Relaxed structures: Sn3Ge3N8

Biaxial strain was applied to Sn3Ge3N8 in the (100) plane. Positive strain is tensile. Indices refer to the conventional cell of the ordered crystal (Pm). On the hexagonal axes of the simpler crystal in which Ge and Sn aren't told apart, (100) is of the type {10-10}. The atoms and the rest of the lattice relaxed, so that the only stress is the imposed one.

Sn3Ge3N8 (Pm), +0.75% biaxial strain in the (100) plane, relaxed in PBE (GPAW):
{"group": "Pm", "cell": {"a": 8.472, "b": 3.309, "c": 8.582, "beta": 119.43}, "sites": [["Ge", "1a", 0.5948, 0, 0.7574], ["Ge", "1b", 0.414, 0.5, 0.2442], ["Ge", "1b", 0.82, 0.5, 0.5923], ["N", "1a", 0.3374, 0, 0.2938], ["N", "1a", 0.3465, 0, 0.6731], ["N", "1a", 0.6951, 0, 0.0051], ["N", "1a", 0.9564, 0, 0.6656], ["N", "1b", 0.0193, 0.5, 0.3334], ["N", "1b", 0.3298, 0.5, 0.9967], ["N", "1b", 0.6643, 0.5, 0.6921], ["N", "1b", 0.6644, 0.5, 0.344], ["Sn", "1a", 0.1722, 0, 0.4057], ["Sn", "1a", 0.2375, 0, 0.8394], ["Sn", "1b", 0.7483, 0.5, 0.1571]]}

Sn3Ge3N8 (Pm), +1.5% biaxial strain in the (100) plane, relaxed in PBE (GPAW):
{"group": "Pm", "cell": {"a": 8.447, "b": 3.334, "c": 8.54, "beta": 118.66}, "sites": [["Ge", "1a", 0.5928, 0, 0.7565], ["Ge", "1b", 0.4164, 0.5, 0.2461], ["Ge", "1b", 0.8191, 0.5, 0.5903], ["N", "1a", 0.345, 0, 0.6745], ["N", "1a", 0.3453, 0, 0.3011], ["N", "1a", 0.692, 0, 0.0043], ["N", "1a", 0.955, 0, 0.662], ["N", "1b", 0.0228, 0.5, 0.3278], ["N", "1b", 0.3209, 0.5, 0.9969], ["N", "1b", 0.6639, 0.5, 0.6927], ["N", "1b", 0.6661, 0.5, 0.3425], ["Sn", "1a", 0.1736, 0, 0.4077], ["Sn", "1a", 0.2341, 0, 0.8416], ["Sn", "1b", 0.7529, 0.5, 0.1561]]}

Sn3Ge3N8 (Pm), +2.25% biaxial strain in the (100) plane, relaxed in PBE (GPAW):
{"group": "Pm", "cell": {"a": 8.415, "b": 3.359, "c": 8.499, "beta": 117.86}, "sites": [["Ge", "1a", 0.5914, 0, 0.7558], ["Ge", "1b", 0.418, 0.5, 0.2474], ["Ge", "1b", 0.8182, 0.5, 0.588], ["N", "1a", 0.344, 0, 0.6761], ["N", "1a", 0.3509, 0, 0.3063], ["N", "1a", 0.6916, 0, 0.0038], ["N", "1a", 0.9539, 0, 0.6585], ["N", "1b", 0.0257, 0.5, 0.3248], ["N", "1b", 0.3135, 0.5, 0.9973], ["N", "1b", 0.6634, 0.5, 0.6929], ["N", "1b", 0.6672, 0.5, 0.3409], ["Sn", "1a", 0.1744, 0, 0.4099], ["Sn", "1a", 0.2306, 0, 0.8437], ["Sn", "1b", 0.757, 0.5, 0.1548]]}

Sn3Ge3N8 (Pm), +2.25% biaxial strain in the (100) plane, other dimensions held, relaxed in PBE (GPAW):
{"group": "Pm", "cell": {"a": 8.539, "b": 3.359, "c": 8.668, "beta": 119.04}, "sites": [["Ge", "1a", 0.5947, 0, 0.7613], ["Ge", "1b", 0.4146, 0.5, 0.241], ["Ge", "1b", 0.8158, 0.5, 0.5904], ["N", "1a", 0.3434, 0, 0.2962], ["N", "1a", 0.3463, 0, 0.6746], ["N", "1a", 0.6921, 0, 0.008], ["N", "1a", 0.9522, 0, 0.6611], ["N", "1b", 0.0263, 0.5, 0.3301], ["N", "1b", 0.3184, 0.5, 0.9931], ["N", "1b", 0.6648, 0.5, 0.3422], ["N", "1b", 0.665, 0.5, 0.6962], ["Sn", "1a", 0.1777, 0, 0.4075], ["Sn", "1a", 0.2327, 0, 0.838], ["Sn", "1b", 0.7558, 0.5, 0.1604]]}
